LiW6Se8 (R-3)

LiW6Se8 was derived from LiMo6Se8 (R-3) by replacing Mo by W.

How was it computed?
VASP relaxed the cell in PBEsol, with PBE PAW potentials (Li_sv, Se, W_sv), a 520 eV cutoff, Gaussian smearing of 0.1 eV. A copy was also relaxed with the machine-learned potential PET-OMAD-S.

Computing times, on virtual CPUs of a shared server
Method | k-points | One run
PBEsol (VASP) | 5×5×5 | 3 min on 4 CPUs
PET-OMAD-S | n/a | under 1 s on 1 CPU
One run is the wall time to compute the 15-atom cell from scratch, at fixed geometry with those k-points, plus any analysis of its bands, orbitals and charges, which differs between methods.

A machine-learned potential finds that this structure, once disturbed, distorts and gains at least 5 meV per atom. The density of states is a broadened average over interpolated bands, and can be 20% or more from the value at the Fermi level itself.

Where are the atoms?
The crystal is trigonal, R-3 (No. 148, hexagonal axes), with a = 9.527 Å, c = 11.313 Å. Its sites are Li 3a (0, 0, 0); Se 6c (0, 0, 0.2212), 18f (0.3774, 0.0012, 0.2506); W 18f (0.0207, 0.1718, 0.3989).

What is known of its stability?
At 0 K, PET-OMAD-S finds it unstable, with imaginary vibration at the zone centre (down to 92i cm⁻¹).

What does the calculation predict?
Method | Formation energy (eV/atom) | Volume per atom (Å³) | Bulk modulus (GPa) | Density of states within 0.4 eV of E_F (states/eV per atom)
PBEsol | −0.424 | 19.76 | n/a | 0.52
PET-OMAD-S | −0.451 | 19.93 | 55 | n/a

It has no band gap in PBEsol, and the states at the Fermi level are mainly W d and Se p.